Relaxed structures: CeNiAs

One point defect at a time was put into CeNiAs: Ni vacancy; Ce vacancy. The perfect cell has 24 atoms. Its lattice was held, and the atoms relaxed.

A neutral Ni vacancy in CeNiAs (P63/mmc), 24-atom cell, spin-polarized, relaxed in PBEsol (VASP):
{"group": "P-6m2", "cell": {"a": 8.084, "c": 7.857}, "sites": [["As", "1a", 0, 0, 0], ["As", "1f", "2/3", "1/3", 0.5], ["As", "3j", 0.5026, 0.0051, 0], ["As", "3k", 0.1667, 0.3333, 0.5], ["Ce", "2h", "1/3", "2/3", 0.2477], ["Ce", "6n", 0.3321, 0.166, 0.2495], ["Ni", "1b", 0, 0, 0.5], ["Ni", "3j", 0.1672, 0.3345, 0], ["Ni", "3k", 0.0003, 0.5001, 0.5]]}

A neutral Ce vacancy in CeNiAs (P63/mmc), 24-atom cell, spin-polarized, relaxed in PBEsol (VASP):
{"group": "P-3m1", "cell": {"a": 8.084, "c": 7.857}, "sites": [["As", "2d", "1/3", "2/3", 0.7563], ["As", "6i", 0.1653, 0.3306, 0.2498], ["Ce", "1b", 0, 0, 0.5], ["Ce", "3e", 0, 0.5, 0], ["Ce", "3f", 0, 0.5, 0.5], ["Ni", "2d", "1/3", "2/3", 0.2593], ["Ni", "6i", 0.1679, 0.3358, 0.7475]]}
